Relaxed structures: V2In

A uniaxial stress strained V2In along [001]. Positive strain is tensile. The atoms and the rest of the lattice relaxed, so that the only stress is the imposed one.

V2In (I4/mmm), relaxed in optB88-vdW (VASP):
{"group": "I4/mmm", "cell": {"a": 3.193, "c": 9.457}, "sites": [["In", "2a", 0, 0, 0], ["V", "4e", 0, 0, 0.3064]]}

V2In (I4/mmm), relaxed in r2SCAN+rVV10 (our DFT code):
{"group": "I4/mmm", "cell": {"a": 3.175, "c": 9.351}, "sites": [["In", "2a", 0, 0, 0], ["V", "4e", 0, 0, 0.3077]]}

V2In (I4/mmm), relaxed in vdW-DF-cx (SIESTA):
{"group": "I4/mmm", "cell": {"a": 3.178, "c": 9.4}, "sites": [["In", "2a", 0, 0, 0], ["V", "4e", 0, 0, 0.3071]]}

V2In (I4/mmm), -1.5% uniaxial strain along [001], relaxed in r2SCAN (our DFT code):
{"group": "I4/mmm", "cell": {"a": 3.197, "c": 9.252}, "sites": [["In", "2a", 0, 0, 0], ["V", "4e", 0, 0, 0.3083]]}

V2In (I4/mmm), -1.5% uniaxial strain along [001], relaxed in PBEsol (our DFT code):
{"group": "I4/mmm", "cell": {"a": 3.176, "c": 9.173}, "sites": [["In", "2a", 0, 0, 0], ["V", "4e", 0, 0, 0.3082]]}

V2In (I4/mmm), -1.5% uniaxial strain along [001], relaxed in optB88-vdW (VASP):
{"group": "I4/mmm", "cell": {"a": 3.206, "c": 9.314}, "sites": [["In", "2a", 0, 0, 0], ["V", "4e", 0, 0, 0.3073]]}

V2In (I4/mmm), -1.5% uniaxial strain along [001], relaxed in r2SCAN+rVV10 (our DFT code):
{"group": "I4/mmm", "cell": {"a": 3.187, "c": 9.211}, "sites": [["In", "2a", 0, 0, 0], ["V", "4e", 0, 0, 0.3086]]}

V2In (I4/mmm), -1.5% uniaxial strain along [001], relaxed in TM (VASP):
{"group": "I4/mmm", "cell": {"a": 3.199, "c": 9.169}, "sites": [["In", "2a", 0, 0, 0], ["V", "4e", 0, 0, 0.3098]]}

V2In (I4/mmm), -1.5% uniaxial strain along [001], relaxed in HSE06 (our DFT code):
{"group": "I4/mmm", "cell": {"a": 3.174, "c": 9.291}, "sites": [["In", "2a", 0, 0, 0], ["V", "4e", 0, 0, 0.3068]]}

V2In (I4/mmm), -1.5% uniaxial strain along [001], relaxed in HISS (our DFT code):
{"group": "I4/mmm", "cell": {"a": 3.156, "c": 9.28}, "sites": [["In", "2a", 0, 0, 0], ["V", "4e", 0, 0, 0.3071]]}

V2In (I4/mmm), -1.5% uniaxial strain along [001], relaxed in vdW-DF-cx (SIESTA):
{"group": "I4/mmm", "cell": {"a": 3.191, "c": 9.259}, "sites": [["In", "2a", 0, 0, 0], ["V", "4e", 0, 0, 0.308]]}

V2In (I4/mmm), +1.5% uniaxial strain along [001], relaxed in r2SCAN (our DFT code):
{"group": "I4/mmm", "cell": {"a": 3.172, "c": 9.534}, "sites": [["In", "2a", 0, 0, 0], ["V", "4e", 0, 0, 0.3065]]}

V2In (I4/mmm), +1.5% uniaxial strain along [001], relaxed in PBEsol (our DFT code):
{"group": "I4/mmm", "cell": {"a": 3.152, "c": 9.453}, "sites": [["In", "2a", 0, 0, 0], ["V", "4e", 0, 0, 0.3064]]}

V2In (I4/mmm), +1.5% uniaxial strain along [001], relaxed in optB88-vdW (VASP):
{"group": "I4/mmm", "cell": {"a": 3.181, "c": 9.598}, "sites": [["In", "2a", 0, 0, 0], ["V", "4e", 0, 0, 0.3057]]}

V2In (I4/mmm), +1.5% uniaxial strain along [001], relaxed in r2SCAN+rVV10 (our DFT code):
{"group": "I4/mmm", "cell": {"a": 3.163, "c": 9.491}, "sites": [["In", "2a", 0, 0, 0], ["V", "4e", 0, 0, 0.3068]]}

V2In (I4/mmm), +1.5% uniaxial strain along [001], relaxed in TM (VASP):
{"group": "I4/mmm", "cell": {"a": 3.173, "c": 9.448}, "sites": [["In", "2a", 0, 0, 0], ["V", "4e", 0, 0, 0.3086]]}

V2In (I4/mmm), +1.5% uniaxial strain along [001], relaxed in HSE06 (our DFT code):
{"group": "I4/mmm", "cell": {"a": 3.151, "c": 9.574}, "sites": [["In", "2a", 0, 0, 0], ["V", "4e", 0, 0, 0.3053]]}

V2In (I4/mmm), +1.5% uniaxial strain along [001], relaxed in HISS (our DFT code):
{"group": "I4/mmm", "cell": {"a": 3.134, "c": 9.562}, "sites": [["In", "2a", 0, 0, 0], ["V", "4e", 0, 0, 0.3057]]}

V2In (I4/mmm), +1.5% uniaxial strain along [001], relaxed in vdW-DF-cx (SIESTA):
{"group": "I4/mmm", "cell": {"a": 3.166, "c": 9.541}, "sites": [["In", "2a", 0, 0, 0], ["V", "4e", 0, 0, 0.3065]]}

V2In (I4/mmm), +3% uniaxial strain along [001], relaxed in r2SCAN (our DFT code):
{"group": "I4/mmm", "cell": {"a": 3.161, "c": 9.675}, "sites": [["In", "2a", 0, 0, 0], ["V", "4e", 0, 0, 0.3058]]}

V2In (I4/mmm), +3% uniaxial strain along [001], relaxed in PBEsol (our DFT code):
{"group": "I4/mmm", "cell": {"a": 3.14, "c": 9.593}, "sites": [["In", "2a", 0, 0, 0], ["V", "4e", 0, 0, 0.3057]]}

V2In (I4/mmm), +3% uniaxial strain along [001], relaxed in optB88-vdW (VASP):
{"group": "I4/mmm", "cell": {"a": 3.169, "c": 9.74}, "sites": [["In", "2a", 0, 0, 0], ["V", "4e", 0, 0, 0.305]]}

V2In (I4/mmm), +3% uniaxial strain along [001], relaxed in r2SCAN+rVV10 (our DFT code):
{"group": "I4/mmm", "cell": {"a": 3.152, "c": 9.632}, "sites": [["In", "2a", 0, 0, 0], ["V", "4e", 0, 0, 0.3061]]}

V2In (I4/mmm), +3% uniaxial strain along [001], relaxed in TM (VASP):
{"group": "I4/mmm", "cell": {"a": 3.161, "c": 9.588}, "sites": [["In", "2a", 0, 0, 0], ["V", "4e", 0, 0, 0.3078]]}

V2In (I4/mmm), +3% uniaxial strain along [001], relaxed in HSE06 (our DFT code):
{"group": "I4/mmm", "cell": {"a": 3.141, "c": 9.715}, "sites": [["In", "2a", 0, 0, 0], ["V", "4e", 0, 0, 0.3046]]}

V2In (I4/mmm), +3% uniaxial strain along [001], relaxed in HISS (our DFT code):
{"group": "I4/mmm", "cell": {"a": 3.123, "c": 9.704}, "sites": [["In", "2a", 0, 0, 0], ["V", "4e", 0, 0, 0.3051]]}

V2In (I4/mmm), +3% uniaxial strain along [001], relaxed in vdW-DF-cx (SIESTA):
{"group": "I4/mmm", "cell": {"a": 3.155, "c": 9.682}, "sites": [["In", "2a", 0, 0, 0], ["V", "4e", 0, 0, 0.3058]]}

V2In (I4/mmm), +3% uniaxial strain along [001], other dimensions held, relaxed in r2SCAN (our DFT code):
{"group": "I4/mmm", "cell": {"a": 3.184, "c": 9.675}, "sites": [["In", "2a", 0, 0, 0], ["V", "4e", 0, 0, 0.3057]]}

V2In (I4/mmm), +3% uniaxial strain along [001], other dimensions held, relaxed in PBEsol (our DFT code):
{"group": "I4/mmm", "cell": {"a": 3.164, "c": 9.593}, "sites": [["In", "2a", 0, 0, 0], ["V", "4e", 0, 0, 0.3055]]}

V2In (I4/mmm), +3% uniaxial strain along [001], other dimensions held, relaxed in optB88-vdW (VASP):
{"group": "I4/mmm", "cell": {"a": 3.193, "c": 9.74}, "sites": [["In", "2a", 0, 0, 0], ["V", "4e", 0, 0, 0.3048]]}

V2In (I4/mmm), +3% uniaxial strain along [001], other dimensions held, relaxed in r2SCAN+rVV10 (our DFT code):
{"group": "I4/mmm", "cell": {"a": 3.175, "c": 9.632}, "sites": [["In", "2a", 0, 0, 0], ["V", "4e", 0, 0, 0.306]]}

V2In (I4/mmm), +3% uniaxial strain along [001], other dimensions held, relaxed in TM (VASP):
{"group": "I4/mmm", "cell": {"a": 3.187, "c": 9.588}, "sites": [["In", "2a", 0, 0, 0], ["V", "4e", 0, 0, 0.3077]]}

V2In (I4/mmm), +3% uniaxial strain along [001], other dimensions held, relaxed in HSE06 (our DFT code):
{"group": "I4/mmm", "cell": {"a": 3.162, "c": 9.715}, "sites": [["In", "2a", 0, 0, 0], ["V", "4e", 0, 0, 0.3045]]}

V2In (I4/mmm), +3% uniaxial strain along [001], other dimensions held, relaxed in HISS (our DFT code):
{"group": "I4/mmm", "cell": {"a": 3.145, "c": 9.704}, "sites": [["In", "2a", 0, 0, 0], ["V", "4e", 0, 0, 0.305]]}

V2In (I4/mmm), +3% uniaxial strain along [001], other dimensions held, relaxed in vdW-DF-cx (SIESTA):
{"group": "I4/mmm", "cell": {"a": 3.178, "c": 9.682}, "sites": [["In", "2a", 0, 0, 0], ["V", "4e", 0, 0, 0.3056]]}
